Relaxed structures: Ti5Te8

One point defect at a time was put into Ti5Te8: Ti vacancy (8-fold site); Ti vacancy (7-fold site); C interstitial. The perfect cell has 26 atoms. Its lattice was held, and the atoms relaxed.

Ti5Te8 (C2/m), relaxed in r2SCAN:
{"group": "C2/m", "cell": {"a": 12.814, "b": 7.835, "c": 9.274, "beta": 133.29}, "sites": [["Te", "4i", 0.0398, 0, 0.3359], ["Te", "4i", 0.0473, 0.5, 0.3294], ["Te", "8j", 0.2056, 0.2568, 0.1711], ["Ti", "2a", 0, 0, 0], ["Ti", "4h", 0, 0.2733, 0.5], ["Ti", "4i", 0.2488, 0.5, 0.9823]]}

Ti5Te8 (C2/m), relaxed in PBEsol:
{"group": "C2/m", "cell": {"a": 12.609, "b": 7.638, "c": 9.096, "beta": 133.55}, "sites": [["Te", "4i", 0.046, 0, 0.3401], ["Te", "4i", 0.0519, 0.5, 0.3298], ["Te", "8j", 0.2033, 0.2603, 0.1721], ["Ti", "2a", 0, 0, 0], ["Ti", "4h", 0, 0.2713, 0.5], ["Ti", "4i", 0.2483, 0.5, 0.9828]]}

A neutral Ti vacancy (8-fold site) in Ti5Te8 (C2/m), 26-atom cell, relaxed in r2SCAN:
{"group": "P2/m", "cell": {"a": 9.274, "b": 7.835, "c": 9.34, "beta": 93.0}, "sites": [["Te", "2m", 0.2141, 0, 0.551], ["Te", "2m", 0.2909, 0, 0.9672], ["Te", "2n", 0.2066, 0.5, 0.5529], ["Te", "2n", 0.2857, 0.5, 0.9599], ["Te", "4o", 0.0417, 0.2523, 0.2075], ["Te", "4o", 0.4682, 0.2442, 0.2956], ["Ti", "1h", 0.5, 0.5, 0.5], ["Ti", "2j", 0.5, 0.2576, 0], ["Ti", "2k", 0, 0.2372, 0.5], ["Ti", "2m", 0.2405, 0, 0.257], ["Ti", "2n", 0.2595, 0.5, 0.2596]]}

A neutral Ti vacancy (8-fold site) in Ti5Te8 (C2/m), 26-atom cell, relaxed in PBEsol:
{"group": "P2/m", "cell": {"a": 9.096, "b": 7.638, "c": 9.148, "beta": 92.57}, "sites": [["Te", "2m", 0.2191, 0, 0.5546], ["Te", "2m", 0.2833, 0, 0.9601], ["Te", "2n", 0.2078, 0.5, 0.5582], ["Te", "2n", 0.2828, 0.5, 0.9555], ["Te", "4o", 0.0358, 0.2526, 0.2017], ["Te", "4o", 0.4705, 0.2415, 0.297], ["Ti", "1h", 0.5, 0.5, 0.5], ["Ti", "2j", 0.5, 0.2529, 0], ["Ti", "2k", 0, 0.2376, 0.5], ["Ti", "2m", 0.2405, 0, 0.2565], ["Ti", "2n", 0.2563, 0.5, 0.2584]]}

A neutral Ti vacancy (7-fold site) in Ti5Te8 (C2/m), 26-atom cell, relaxed in r2SCAN:
25
Lattice="0 7.8354 0 -6.3399 0 6.7689 6.4737 0 6.7323" pbc="T T T"
Te -1.493 3.918 2.223
Te -1.561 0 2.282
Ti 3.252 1.797 3.393
Ti 3.252 6.038 3.393
Te 1.568 0 4.543
Te 1.674 3.918 4.472
Te -1.537 1.921 5.596
Te 4.921 1.993 5.627
Te 4.921 5.842 5.627
Te -1.537 5.915 5.596
Ti -3.073 3.918 6.614
Ti 3.34 0 6.714
Ti -0.035 3.918 6.683
Ti -6.205 0 6.795
Ti 3.176 3.918 6.836
Te -4.688 1.946 7.882
Te 1.59 1.919 7.882
Te -4.688 5.89 7.882
Te 1.59 5.916 7.882
Te -1.563 3.918 9.022
Te -1.489 0 9.06
Ti 3.291 2.071 10.083
Ti 3.291 5.764 10.083
Te 1.746 0 11.217
Te 1.628 3.918 11.232

A neutral Ti vacancy (7-fold site) in Ti5Te8 (C2/m), 26-atom cell, relaxed in PBEsol:
25
Lattice="0 7.6383 0 -6.2433 0 6.6155 6.3655 0 6.5707" pbc="T T T"
Te -1.399 3.819 2.154
Te -1.47 0 2.259
Ti 3.204 1.783 3.401
Ti 3.204 5.855 3.401
Te 1.551 3.819 4.335
Te 1.48 0 4.453
Te -1.52 1.809 5.459
Te 4.904 1.965 5.512
Te 4.904 5.673 5.512
Te -1.52 5.829 5.459
Ti -3.035 3.819 6.404
Ti -0.073 3.819 6.529
Ti 3.279 0 6.588
Ti -6.101 0 6.651
Ti 3.121 3.819 6.65
Te -4.566 1.891 7.705
Te 1.498 1.852 7.688
Te -4.566 5.747 7.705
Te 1.498 5.786 7.688
Te -1.519 3.819 8.833
Te -1.454 0 8.852
Ti 3.228 2.018 9.788
Ti 3.228 5.621 9.788
Te 1.667 0 10.929
Te 1.528 3.819 10.934

A neutral C interstitial in Ti5Te8 (C2/m), 26-atom cell, relaxed in r2SCAN:
27
Lattice="0 7.8354 0 -6.3399 0 6.7689 6.4737 0 6.7323" pbc="T T T"
Te -1.439 3.851 2.273
Te -1.586 7.769 2.318
Ti -3.15 2.075 3.398
Ti -3.15 5.627 3.398
Te 1.726 3.851 4.547
Te 1.468 7.769 4.696
Te 4.86 1.939 5.598
Te 4.86 5.763 5.598
Te -1.489 1.841 5.652
Te -1.489 5.861 5.652
Ti -3.095 3.851 6.656
Ti 3.348 7.769 6.724
Ti 6.415 7.769 6.735
Ti 0.057 3.851 6.783
Ti 3.191 3.851 6.942
Ti -3.113 7.769 7.068
Te -4.896 2.008 7.881
Te -4.896 5.694 7.881
Te 1.625 1.865 7.962
Te 1.625 5.837 7.962
C -3.167 7.769 9.041
Te -1.636 3.851 9.053
Te -1.024 7.769 9.093
Ti -3.138 1.602 10.084
Ti -3.138 6.1 10.084
Te 1.614 3.851 11.265
Te 1.851 7.769 11.327

A neutral C interstitial in Ti5Te8 (C2/m), 26-atom cell, relaxed in PBEsol:
27
Lattice="0 7.6383 0 -6.2433 0 6.6155 6.3655 0 6.5707" pbc="T T T"
Te -1.341 3.754 2.223
Te -1.526 7.573 2.276
Ti -3.094 2.027 3.315
Ti -3.094 5.481 3.315
Te 1.674 3.754 4.419
Te 1.379 7.573 4.576
Te -1.431 1.771 5.502
Te 4.819 1.922 5.466
Te 4.819 5.587 5.466
Te -1.431 5.737 5.502
Ti -3.06 3.754 6.518
Ti 3.265 7.573 6.542
Ti 0.046 3.754 6.628
Ti 6.342 7.573 6.567
Ti 3.156 3.754 6.807
Ti -3.071 7.573 6.86
Te -4.859 1.98 7.728
Te -4.859 5.529 7.728
Te 1.558 1.796 7.78
Te 1.558 5.712 7.78
C -3.191 7.573 8.822
Te -1.552 3.754 8.878
Te -1.021 7.573 8.88
Ti -3.079 1.591 9.869
Ti -3.079 5.917 9.869
Te 1.524 3.754 11.008
Te 1.771 7.573 11.02
